Crystal record: FeRuCo3Ni3 (Pmm2)

FeRuCo3Ni3 was built from Fe2Co3Ni3 (P-4m2; itself made from Ni3Fe by substitution) by making a 2 + 2 superlattice of Fe and Ru (001) planes.

The geometry is from PBE (VASP, 450 eV cutoff) under symmetry constraints. Values from the machine-learned potential PET-OMat-S follow a separate relaxation.

Computing times, on virtual CPUs of a shared server
Method | k-points | One run
PBE (VASP) | 9×9×2 | 5.9 min on 16 CPUs
PET-OMat-S | n/a | under 1 s on 1 CPU
One run is the wall time to compute the 16-atom cell from scratch, at fixed geometry with those k-points, plus any analysis of its bands, orbitals and charges, which differs between methods.

The density of states is a broadened average over interpolated bands, and can be 20% or more from the value at the Fermi level itself. The spins were started parallel, and another order may lie lower.

The crystal is orthorhombic (Pmm2). Its primitive cell in POSCAR format:
FeRuCo3Ni3
1.0
3.5948 0 0
0 3.5989 0
0 0 14.1242
Ru Fe Co Ni
2 2 6 6
Direct
0 0 0.9975
0 0 0.2531
0 0 0.5037
0 0 0.7461
0.5 0 0.1254
0.5 0 0.6257
0.5 0.5 0.2526
0.5 0.5 0.7477
0 0.5 0.3788
0 0.5 0.8696
0.5 0.5 0.9971
0.5 0.5 0.5024
0 0.5 0.1248
0 0.5 0.624
0.5 0 0.3805
0.5 0 0.871

Property | Method and value
Formation energy (eV/atom) | PBE gives 0.048, PET-OMat-S gives 0.054
Spin moment per atom (μB) | PBE gives 1.28
Volume per atom (Å³) | PBE gives 11.42, PET-OMat-S gives 11.35
Bulk modulus (GPa) | PET-OMat-S gives 175
Density of states within 0.4 eV of E_F (states/eV per atom) | PBE gives 1.14

It has no band gap in PBE, and the states at the Fermi level are mainly Co d and Ni d. Local-orbital PBE in the program CP2K has no result, as it didn't converge within the allowed steps.

At 0 K, PET-OMat-S finds no imaginary vibration in a supercell of 64 atoms. In PBE it is unstable against its elements.